Relaxed structures: LiSnAs

In LiSnAs, every Sn atom was replaced by Zn, Ge or Cd. Each began in the structure of LiSnAs, and the atoms and the lattice relaxed within its symmetry.

LiSnAs (R-3m), relaxed in r2SCAN+rVV10 (our DFT code):
{"group": "R-3m", "cell": {"a": 4.199, "c": 25.868}, "sites": [["As", "6c", 0, 0, 0.0965], ["Li", "6c", 0, 0, 0.199], ["Sn", "6c", 0, 0, 0.3759]]}

LiSnAs (R-3m), relaxed in rVV10 (our DFT code):
{"group": "R-3m", "cell": {"a": 4.287, "c": 26.571}, "sites": [["As", "6c", 0, 0, 0.0986], ["Li", "6c", 0, 0, 0.1989], ["Sn", "6c", 0, 0, 0.3779]]}

LiSnAs (R-3m), relaxed in BEEF-vdW (VASP):
{"group": "R-3m", "cell": {"a": 4.271, "c": 26.844}, "sites": [["As", "6c", 0, 0, 0.0995], ["Li", "6c", 0, 0, 0.1986], ["Sn", "6c", 0, 0, 0.3792]]}

LiSnAs (R-3m), relaxed in rev-vdW-DF2 (CP2K):
{"group": "R-3m", "cell": {"a": 4.269, "c": 26.647}, "sites": [["As", "6c", 0, 0, 0.0987], ["Li", "6c", 0, 0, 0.1984], ["Sn", "6c", 0, 0, 0.3779]]}

LiZnAs (R-3m), relaxed in rVV10 (our DFT code):
{"group": "R-3m", "cell": {"a": 4.204, "c": 24.204}, "sites": [["As", "6c", 0, 0, 0.0868], ["Li", "6c", 0, 0, 0.199], ["Zn", "6c", 0, 0, 0.4016]]}

LiZnAs (R-3m), relaxed in BEEF-vdW (VASP):
{"group": "R-3m", "cell": {"a": 4.213, "c": 25.114}, "sites": [["As", "6c", 0, 0, 0.0903], ["Li", "6c", 0, 0, 0.1977], ["Zn", "6c", 0, 0, 0.4064]]}

LiGeAs (R-3m), relaxed in rVV10 (our DFT code):
{"group": "R-3m", "cell": {"a": 4.074, "c": 25.304}, "sites": [["As", "6c", 0, 0, 0.0923], ["Ge", "6c", 0, 0, 0.3746], ["Li", "6c", 0, 0, 0.1989]]}

LiGeAs (R-3m), relaxed in BEEF-vdW (VASP):
{"group": "R-3m", "cell": {"a": 4.052, "c": 25.401}, "sites": [["As", "6c", 0, 0, 0.0927], ["Ge", "6c", 0, 0, 0.3754], ["Li", "6c", 0, 0, 0.1986]]}

LiCdAs (R-3m), unstable to distortion according to a learned potential, relaxed in rVV10 (our DFT code):
{"group": "R-3m", "cell": {"a": 4.451, "c": 23.576}, "sites": [["As", "6c", 0, 0, 0.0904], ["Cd", "6c", 0, 0, 0.3891], ["Li", "6c", 0, 0, 0.2032]]}

LiCdAs (R-3m), unstable to distortion according to a learned potential, relaxed in BEEF-vdW (VASP):
{"group": "R-3m", "cell": {"a": 4.477, "c": 24.251}, "sites": [["As", "6c", 0, 0, 0.0929], ["Cd", "6c", 0, 0, 0.3948], ["Li", "6c", 0, 0, 0.2025]]}

LiCdAs (R-3m), unstable to distortion according to a learned potential, relaxed in rev-vdW-DF2 (CP2K):
{"group": "R-3m", "cell": {"a": 4.421, "c": 23.28}, "sites": [["As", "6c", 0, 0, 0.0897], ["Cd", "6c", 0, 0, 0.3865], ["Li", "6c", 0, 0, 0.2032]]}

LiGeAs (R-3m), held on the lattice of LiSnAs, relaxed in r2SCAN+rVV10 (our DFT code):
{"group": "R-3m", "cell": {"a": 4.198, "c": 25.834}, "sites": [["As", "6c", 0, 0, 0.0906], ["Ge", "6c", 0, 0, 0.376], ["Li", "6c", 0, 0, 0.2003]]}

LiGeAs (R-3m), held on the lattice of LiSnAs, relaxed in rVV10 (our DFT code):
{"group": "R-3m", "cell": {"a": 4.289, "c": 26.525}, "sites": [["As", "6c", 0, 0, 0.0938], ["Ge", "6c", 0, 0, 0.3791], ["Li", "6c", 0, 0, 0.1996]]}

LiGeAs (R-3m), held on the lattice of LiSnAs, relaxed in BEEF-vdW (VASP):
{"group": "R-3m", "cell": {"a": 4.273, "c": 26.802}, "sites": [["As", "6c", 0, 0, 0.0961], ["Ge", "6c", 0, 0, 0.3821], ["Li", "6c", 0, 0, 0.1987]]}
